Relaxed structures: V3W5

In V3W5, one V atom in 12 was replaced by Nb, Sn or Hf. All runs used one cell of 32 atoms, in which the atoms and the lattice relaxed.

Nb substituting for V in V3W5 (Im-3m), 1 in 12, relaxed in r2SCAN:
{"group": "I4/mmm", "cell": {"a": 8.783, "c": 12.433}, "sites": [["Nb", "2a", 0, 0, 0], ["V", "2b", 0, 0, 0.5], ["V", "4d", 0, 0.5, 0.25], ["V", "8f", 0.25, 0.25, 0.25], ["V", "8h", 0.2486, 0.2486, 0.5], ["W", "4c", 0, 0.5, 0], ["W", "4e", 0, 0, 0.2514], ["W", "16n", 0, 0.2495, 0.3754], ["W", "16n", 0, 0.253, 0.1269]]}

Nb substituting for V in V3W5 (Im-3m), 1 in 12, relaxed in PBEsol:
{"group": "I4/mmm", "cell": {"a": 8.734, "c": 12.362}, "sites": [["Nb", "2a", 0, 0, 0], ["V", "2b", 0, 0, 0.5], ["V", "4d", 0, 0.5, 0.25], ["V", "8f", 0.25, 0.25, 0.25], ["V", "8h", 0.2486, 0.2486, 0.5], ["W", "4c", 0, 0.5, 0], ["W", "4e", 0, 0, 0.2513], ["W", "16n", 0, 0.2496, 0.3754], ["W", "16n", 0, 0.2529, 0.1269]]}

Nb substituting for V in V3W5 (Im-3m), 1 in 12, relaxed in r2SCAN+SOC:
{"group": "I4/mmm", "cell": {"a": 8.781, "c": 12.431}, "sites": [["Nb", "2a", 0, 0, 0], ["V", "2b", 0, 0, 0.5], ["V", "4d", 0, 0.5, 0.25], ["V", "8f", 0.25, 0.25, 0.25], ["V", "8h", 0.2487, 0.2487, 0.5], ["W", "4c", 0, 0.5, 0], ["W", "4e", 0, 0, 0.2514], ["W", "16n", 0, 0.2496, 0.3754], ["W", "16n", 0, 0.253, 0.1269]]}

Nb substituting for V in V3W5 (Im-3m), 1 in 12, relaxed in HSE06:
{"group": "I4/mmm", "cell": {"a": 8.76, "c": 12.401}, "sites": [["Nb", "2a", 0, 0, 0], ["V", "2b", 0, 0, 0.5], ["V", "4d", 0, 0.5, 0.25], ["V", "8f", 0.25, 0.25, 0.25], ["V", "8h", 0.2489, 0.2489, 0.5], ["W", "4c", 0, 0.5, 0], ["W", "4e", 0, 0, 0.2512], ["W", "16n", 0, 0.2494, 0.3755], ["W", "16n", 0, 0.2532, 0.1271]]}

Sn substituting for V in V3W5 (Im-3m), 1 in 12, relaxed in r2SCAN:
{"group": "I4/mmm", "cell": {"a": 8.799, "c": 12.459}, "sites": [["Sn", "2a", 0, 0, 0], ["V", "2b", 0, 0, 0.5], ["V", "4d", 0, 0.5, 0.25], ["V", "8f", 0.25, 0.25, 0.25], ["V", "8h", 0.2489, 0.2489, 0], ["W", "4c", 0, 0.5, 0], ["W", "4e", 0, 0, 0.2499], ["W", "16n", 0, 0.2492, 0.3758], ["W", "16n", 0, 0.2568, 0.1289]]}

Sn substituting for V in V3W5 (Im-3m), 1 in 12, relaxed in PBEsol:
{"group": "I4/mmm", "cell": {"a": 8.751, "c": 12.394}, "sites": [["Sn", "2a", 0, 0, 0], ["V", "2b", 0, 0, 0.5], ["V", "4d", 0, 0.5, 0.25], ["V", "8f", 0.25, 0.25, 0.25], ["V", "8h", 0.2493, 0.2493, 0], ["W", "4c", 0, 0.5, 0], ["W", "4e", 0, 0, 0.2501], ["W", "16n", 0, 0.2492, 0.3758], ["W", "16n", 0, 0.257, 0.1291]]}

Sn substituting for V in V3W5 (Im-3m), 1 in 12, relaxed in r2SCAN+SOC:
{"group": "I4/mmm", "cell": {"a": 8.797, "c": 12.456}, "sites": [["Sn", "2a", 0, 0, 0], ["V", "2b", 0, 0, 0.5], ["V", "4d", 0, 0.5, 0.25], ["V", "8f", 0.25, 0.25, 0.25], ["V", "8h", 0.2491, 0.2491, 0], ["W", "4c", 0, 0.5, 0], ["W", "4e", 0, 0, 0.25], ["W", "16n", 0, 0.2491, 0.3757], ["W", "16n", 0, 0.2566, 0.1288]]}

Sn substituting for V in V3W5 (Im-3m), 1 in 12, relaxed in HSE06:
{"group": "I4/mmm", "cell": {"a": 8.775, "c": 12.428}, "sites": [["Sn", "2a", 0, 0, 0], ["V", "2b", 0, 0, 0.5], ["V", "4d", 0, 0.5, 0.25], ["V", "8f", 0.25, 0.25, 0.25], ["V", "8h", 0.2484, 0.2484, 0], ["W", "4c", 0, 0.5, 0], ["W", "4e", 0, 0, 0.2497], ["W", "16n", 0, 0.2492, 0.3758], ["W", "16n", 0, 0.2568, 0.1289]]}

Hf substituting for V in V3W5 (Im-3m), 1 in 12, relaxed in r2SCAN:
{"group": "I4/mmm", "cell": {"a": 8.796, "c": 12.456}, "sites": [["Hf", "2a", 0, 0, 0], ["V", "2b", 0, 0, 0.5], ["V", "4d", 0, 0.5, 0.25], ["V", "8f", 0.25, 0.25, 0.25], ["V", "8h", 0.2494, 0.2494, 0.5], ["W", "4c", 0, 0.5, 0], ["W", "4e", 0, 0, 0.2509], ["W", "16n", 0, 0.2486, 0.376], ["W", "16n", 0, 0.2558, 0.1286]]}

Hf substituting for V in V3W5 (Im-3m), 1 in 12, relaxed in PBEsol:
{"group": "I4/mmm", "cell": {"a": 8.744, "c": 12.386}, "sites": [["Hf", "2a", 0, 0, 0], ["V", "2b", 0, 0, 0.5], ["V", "4d", 0, 0.5, 0.25], ["V", "8f", 0.25, 0.25, 0.25], ["V", "8h", 0.2489, 0.2489, 0.5], ["W", "4c", 0, 0.5, 0], ["W", "4e", 0, 0, 0.2512], ["W", "16n", 0, 0.2489, 0.3759], ["W", "16n", 0, 0.2553, 0.1283]]}

Hf substituting for V in V3W5 (Im-3m), 1 in 12, relaxed in r2SCAN+SOC:
{"group": "I4/mmm", "cell": {"a": 8.794, "c": 12.452}, "sites": [["Hf", "2a", 0, 0, 0], ["V", "2b", 0, 0, 0.5], ["V", "4d", 0, 0.5, 0.25], ["V", "8f", 0.25, 0.25, 0.25], ["V", "8h", 0.2495, 0.2495, 0.5], ["W", "4c", 0, 0.5, 0], ["W", "4e", 0, 0, 0.2508], ["W", "16n", 0, 0.2486, 0.376], ["W", "16n", 0, 0.2558, 0.1286]]}

Hf substituting for V in V3W5 (Im-3m), 1 in 12, relaxed in HSE06:
{"group": "I4/mmm", "cell": {"a": 8.775, "c": 12.429}, "sites": [["Hf", "2a", 0, 0, 0], ["V", "2b", 0, 0, 0.5], ["V", "4d", 0, 0.5, 0.25], ["V", "8f", 0.25, 0.25, 0.25], ["V", "8h", 0.2499, 0.2499, 0], ["W", "4c", 0, 0.5, 0], ["W", "4e", 0, 0, 0.2505], ["W", "16n", 0, 0.2483, 0.3762], ["W", "16n", 0, 0.2566, 0.129]]}

Hf substituting for V in V3W5 (Im-3m), 1 in 12, relaxed in HSE12s:
{"group": "I4/mmm", "cell": {"a": 8.763, "c": 12.412}, "sites": [["Hf", "2a", 0, 0, 0], ["V", "2b", 0, 0, 0.5], ["V", "4d", 0, 0.5, 0.25], ["V", "8f", 0.25, 0.25, 0.25], ["V", "8h", 0.2498, 0.2498, 0], ["W", "4c", 0, 0.5, 0], ["W", "4e", 0, 0, 0.2505], ["W", "16n", 0, 0.2482, 0.3763], ["W", "16n", 0, 0.2568, 0.1292]]}
